Relaxed structures: PH4Br

Sheets with different numbers of (001) layers were taken from layered PH4Br, stacked as in the bulk. Each sheet stands free in vacuum, and its atoms and in-plane lattice relaxed.

PH4Br (P4/nmm), relaxed in rVV10 (our DFT code):
{"group": "P4/nmm", "origin": 2, "cell": {"a": 5.983, "c": 4.342}, "sites": [["Br", "2c", 0.25, 0.25, 0.3931], ["H", "8i", 0.0583, 0.75, 0.1914], ["P", "2a", 0.25, 0.75, 0]]}

A sheet of PH4Br (P4/nmm), 1 layer, relaxed in HSE06+D3 (VASP) (doubtful: two programs disagree under rVV10):
12
Lattice="7.0025 0 0 0 7.0025 0 0 0 18.2691" pbc="T T F"
Br 0 3.501 7.743
H 0 1.184 8.35
H 2.317 3.501 8.35
H 4.685 3.501 8.35
H 0 5.818 8.35
P 0 0 9.135
P 3.501 3.501 9.135
H 1.184 0 9.919
H 5.818 0 9.919
H 3.501 2.317 9.919
H 3.501 4.685 9.919
Br 3.501 0 10.526

A sheet of PH4Br (P4/nmm), 1 layer, relaxed in rVV10 (our DFT code) (doubtful: two programs disagree under rVV10):
12
Lattice="6.9986 0 0 0 6.9986 0 0 0 18.2691" pbc="T T F"
Br 0 3.499 7.709
H 0 1.199 8.346
H 2.301 3.499 8.346
H 4.698 3.499 8.346
H 0 5.8 8.346
P 0 0 9.135
P 3.499 3.499 9.135
H 1.199 0 9.923
H 5.8 0 9.923
H 3.499 2.301 9.923
H 3.499 4.698 9.923
Br 3.499 0 10.56

A sheet of PH4Br (P4/nmm), 1 layer, relaxed in r2SCAN+D3(BJ) (our DFT code) (doubtful: two programs disagree under rVV10):
12
Lattice="7.0632 0 0 0 7.0632 0 0 0 18.2691" pbc="T T F"
Br 0 3.532 7.834
H 0 1.188 8.354
H 2.343 3.532 8.354
H 4.72 3.532 8.354
H 0 5.875 8.354
P 0 0 9.135
P 3.532 3.532 9.135
H 1.188 0 9.915
H 5.875 0 9.915
H 3.532 2.343 9.915
H 3.532 4.72 9.915
Br 3.532 0 10.435

A sheet of PH4Br (P4/nmm), 2 layers, relaxed in HSE06+D3 (VASP):
24
Lattice="6.2276 0 0 0 6.2276 0 0 0 22.611" pbc="T T F"
Br 0 3.114 7.035
H 0 1.179 8.324
H 1.935 3.114 8.324
H 4.292 3.114 8.324
H 0 5.049 8.324
P 0 0 9.136
P 3.114 3.114 9.136
H 1.134 0 9.975
H 5.093 0 9.975
H 3.114 1.98 9.975
H 3.114 4.248 9.975
Br 0 3.114 11.073
Br 3.114 0 11.538
H 0 1.134 12.636
H 1.98 3.114 12.636
H 4.248 3.114 12.636
H 0 5.093 12.636
P 0 0 13.475
P 3.114 3.114 13.475
H 1.179 0 14.287
H 5.049 0 14.287
H 3.114 1.935 14.287
H 3.114 4.292 14.287
Br 3.114 0 15.576

A sheet of PH4Br (P4/nmm), 2 layers, relaxed in rVV10 (our DFT code):
24
Lattice="6.1773 0 0 0 6.1773 0 0 0 22.611" pbc="T T F"
Br 0 3.089 6.992
H 0 1.189 8.323
H 1.9 3.089 8.323
H 4.278 3.089 8.323
H 0 4.988 8.323
P 0 0 9.148
P 3.089 3.089 9.148
H 1.145 0 9.995
H 5.032 0 9.995
H 3.089 1.944 9.995
H 3.089 4.234 9.995
Br 0 3.089 11.029
Br 3.089 0 11.582
H 0 1.145 12.616
H 1.944 3.089 12.616
H 4.234 3.089 12.616
H 0 5.032 12.616
P 0 0 13.463
P 3.089 3.089 13.463
H 1.189 0 14.288
H 4.988 0 14.288
H 3.089 1.9 14.288
H 3.089 4.278 14.288
Br 3.089 0 15.619

A sheet of PH4Br (P4/nmm), 2 layers, relaxed in r2SCAN+D3(BJ) (our DFT code):
24
Lattice="6.1064 0 0 0 6.1064 0 0 0 22.611" pbc="T T F"
Br 0 3.053 6.987
H 0 1.181 8.334
H 1.872 3.053 8.334
H 4.234 3.053 8.334
H 0 4.926 8.334
P 0 0 9.152
P 3.053 3.053 9.152
H 1.132 0 9.995
H 4.974 0 9.995
H 3.053 1.921 9.995
H 3.053 4.185 9.995
Br 0 3.053 10.981
Br 3.053 0 11.63
H 0 1.132 12.616
H 1.921 3.053 12.616
H 4.185 3.053 12.616
H 0 4.974 12.616
P 0 0 13.459
P 3.053 3.053 13.459
H 1.181 0 14.277
H 4.926 0 14.277
H 3.053 1.872 14.277
H 3.053 4.234 14.277
Br 3.053 0 15.624

A sheet of PH4Br (P4/nmm), 3 layers, relaxed in HSE06+D3 (VASP):
36
Lattice="6.1139 0 0 0 6.1139 0 0 0 26.9529" pbc="T T F"
Br 0 3.057 6.967
H 0 1.176 8.317
H 1.881 3.057 8.317
H 4.233 3.057 8.317
H 0 4.938 8.317
P 0 0 9.133
P 3.057 3.057 9.133
H 1.126 0 9.977
H 4.988 0 9.977
H 3.057 1.931 9.977
H 3.057 4.183 9.977
Br 0 3.057 10.955
Br 3.057 0 11.692
H 0 1.141 12.657
H 1.915 3.057 12.657
H 4.198 3.057 12.657
H 0 4.972 12.657
P 0 0 13.476
P 3.057 3.057 13.476
H 1.141 0 14.296
H 4.972 0 14.296
H 3.057 1.915 14.296
H 3.057 4.198 14.296
Br 0 3.057 15.261
Br 3.057 0 15.998
H 0 1.126 16.976
H 1.931 3.057 16.976
H 4.183 3.057 16.976
H 0 4.988 16.976
P 0 0 17.82
P 3.057 3.057 17.82
H 1.176 0 18.636
H 4.938 0 18.636
H 3.057 1.881 18.636
H 3.057 4.233 18.636
Br 3.057 0 19.986

A sheet of PH4Br (P4/nmm), 3 layers, relaxed in rVV10 (our DFT code):
36
Lattice="6.0879 0 0 0 6.0879 0 0 0 26.9529" pbc="T T F"
Br 0 3.044 6.953
H 0 1.187 8.333
H 1.857 3.044 8.333
H 4.231 3.044 8.333
H 0 4.901 8.333
P 0 0 9.161
P 3.044 3.044 9.161
H 1.138 0 10.014
H 4.95 0 10.014
H 3.044 1.906 10.014
H 3.044 4.182 10.014
Br 0 3.044 10.968
Br 3.044 0 11.711
H 0 1.153 12.647
H 1.891 3.044 12.647
H 4.197 3.044 12.647
H 0 4.935 12.647
P 0 0 13.476
P 3.044 3.044 13.476
H 1.153 0 14.306
H 4.935 0 14.306
H 3.044 1.891 14.306
H 3.044 4.197 14.306
Br 0 3.044 15.242
Br 3.044 0 15.985
H 0 1.138 16.939
H 1.906 3.044 16.939
H 4.182 3.044 16.939
H 0 4.95 16.939
P 0 0 17.792
P 3.044 3.044 17.792
H 1.187 0 18.62
H 4.901 0 18.62
H 3.044 1.857 18.62
H 3.044 4.231 18.62
Br 3.044 0 20

A sheet of PH4Br (P4/nmm), 3 layers, relaxed in r2SCAN+D3(BJ) (our DFT code):
36
Lattice="6.0193 0 0 0 6.0193 0 0 0 26.9529" pbc="T T F"
Br 0 3.01 6.94
H 0 1.178 8.332
H 1.831 3.01 8.332
H 4.188 3.01 8.332
H 0 4.841 8.332
P 0 0 9.153
P 3.01 3.01 9.153
H 1.126 0 10.001
H 4.893 0 10.001
H 3.01 1.883 10.001
H 3.01 4.136 10.001
Br 0 3.01 10.923
Br 3.01 0 11.748
H 0 1.141 12.654
H 1.868 3.01 12.654
H 4.151 3.01 12.654
H 0 4.878 12.654
P 0 0 13.476
P 3.01 3.01 13.476
H 1.141 0 14.299
H 4.878 0 14.299
H 3.01 1.868 14.299
H 3.01 4.151 14.299
Br 0 3.01 15.205
Br 3.01 0 16.03
H 0 1.126 16.952
H 1.883 3.01 16.952
H 4.136 3.01 16.952
H 0 4.893 16.952
P 0 0 17.799
P 3.01 3.01 17.799
H 1.178 0 18.621
H 4.841 0 18.621
H 3.01 1.831 18.621
H 3.01 4.188 18.621
Br 3.01 0 20.013
